Relaxed structures: SrO

Biaxial strain was applied to SrO in the (110) plane. Positive strain is tensile. The atoms and the rest of the lattice relaxed, so that the only stress is the imposed one.

SrO (Fm-3m), relaxed in HSE06 (VASP):
{"group": "Fm-3m", "cell": {"a": 5.166}, "sites": [["O", "4b", 0, 0, 0.5], ["Sr", "4a", 0, 0, 0]]}

SrO (Fm-3m), relaxed in SCAN (GPAW):
{"group": "Fm-3m", "cell": {"a": 5.16}, "sites": [["O", "4a", 0, 0, 0], ["Sr", "4b", 0, 0, 0.5]]}

SrO (Fm-3m), +1% biaxial strain in the (110) plane, relaxed in HSE06 (VASP):
{"group": "Immm", "cell": {"a": 3.631, "b": 3.69, "c": 5.218}, "sites": [["O", "2c", 0, 0, 0.5], ["Sr", "2a", 0, 0, 0]]}

SrO (Fm-3m), +1% biaxial strain in the (110) plane, relaxed in PBEsol (ABINIT):
{"group": "Immm", "cell": {"a": 3.597, "b": 3.656, "c": 5.17}, "sites": [["O", "2a", 0, 0, 0], ["Sr", "2c", 0, 0, 0.5]]}

SrO (Fm-3m), +1% biaxial strain in the (110) plane, relaxed in r2SCAN (VASP):
{"group": "Immm", "cell": {"a": 3.633, "b": 3.692, "c": 5.221}, "sites": [["O", "2c", 0, 0, 0.5], ["Sr", "2a", 0, 0, 0]]}

SrO (Fm-3m), +1% biaxial strain in the (110) plane, relaxed in SCAN (GPAW):
{"group": "Immm", "cell": {"a": 3.627, "b": 3.685, "c": 5.212}, "sites": [["O", "2a", 0, 0, 0], ["Sr", "2c", 0, 0, 0.5]]}

SrO (Fm-3m), +2% biaxial strain in the (110) plane, relaxed in HSE06 (VASP):
{"group": "Immm", "cell": {"a": 3.606, "b": 3.726, "c": 5.27}, "sites": [["O", "2a", 0, 0, 0], ["Sr", "2c", 0, 0, 0.5]]}

SrO (Fm-3m), +2% biaxial strain in the (110) plane, relaxed in PBEsol (ABINIT):
{"group": "Immm", "cell": {"a": 3.576, "b": 3.692, "c": 5.222}, "sites": [["O", "2a", 0, 0, 0], ["Sr", "2c", 0, 0, 0.5]]}

SrO (Fm-3m), +2% biaxial strain in the (110) plane, relaxed in r2SCAN (VASP):
{"group": "Immm", "cell": {"a": 3.612, "b": 3.728, "c": 5.273}, "sites": [["O", "2d", 0, 0.5, 0], ["Sr", "2b", 0, 0.5, 0.5]]}

SrO (Fm-3m), +2% biaxial strain in the (110) plane, relaxed in SCAN (GPAW):
{"group": "Immm", "cell": {"a": 3.604, "b": 3.722, "c": 5.263}, "sites": [["O", "2a", 0, 0, 0], ["Sr", "2c", 0, 0, 0.5]]}

SrO (Fm-3m), +3% biaxial strain in the (110) plane, relaxed in HSE06 (VASP):
{"group": "Immm", "cell": {"a": 3.587, "b": 3.763, "c": 5.321}, "sites": [["O", "2a", 0, 0, 0], ["Sr", "2c", 0, 0, 0.5]]}

SrO (Fm-3m), +3% biaxial strain in the (110) plane, relaxed in PBEsol (ABINIT):
{"group": "Immm", "cell": {"a": 3.557, "b": 3.728, "c": 5.273}, "sites": [["O", "2a", 0, 0, 0], ["Sr", "2c", 0, 0, 0.5]]}

SrO (Fm-3m), +3% biaxial strain in the (110) plane, relaxed in r2SCAN (VASP):
{"group": "Immm", "cell": {"a": 3.593, "b": 3.765, "c": 5.324}, "sites": [["O", "2a", 0, 0, 0], ["Sr", "2c", 0, 0, 0.5]]}

SrO (Fm-3m), +3% biaxial strain in the (110) plane, relaxed in SCAN (GPAW):
{"group": "Immm", "cell": {"a": 3.585, "b": 3.758, "c": 5.315}, "sites": [["O", "2b", 0, 0.5, 0.5], ["Sr", "2d", 0, 0.5, 0]]}

SrO (Fm-3m), +3% biaxial strain in the (110) plane, other dimensions held, relaxed in HSE06 (VASP):
{"group": "Immm", "cell": {"a": 3.653, "b": 3.763, "c": 5.321}, "sites": [["O", "2a", 0, 0, 0], ["Sr", "2c", 0, 0, 0.5]]}

SrO (Fm-3m), +3% biaxial strain in the (110) plane, other dimensions held, relaxed in PBEsol (ABINIT):
{"group": "Immm", "cell": {"a": 3.62, "b": 3.728, "c": 5.273}, "sites": [["O", "2a", 0, 0, 0], ["Sr", "2c", 0, 0, 0.5]]}

SrO (Fm-3m), +3% biaxial strain in the (110) plane, other dimensions held, relaxed in r2SCAN (VASP):
{"group": "Immm", "cell": {"a": 3.655, "b": 3.765, "c": 5.324}, "sites": [["O", "2a", 0, 0, 0], ["Sr", "2c", 0, 0, 0.5]]}

SrO (Fm-3m), +3% biaxial strain in the (110) plane, other dimensions held, relaxed in SCAN (GPAW):
{"group": "Immm", "cell": {"a": 3.649, "b": 3.758, "c": 5.315}, "sites": [["O", "2a", 0, 0, 0], ["Sr", "2c", 0, 0, 0.5]]}
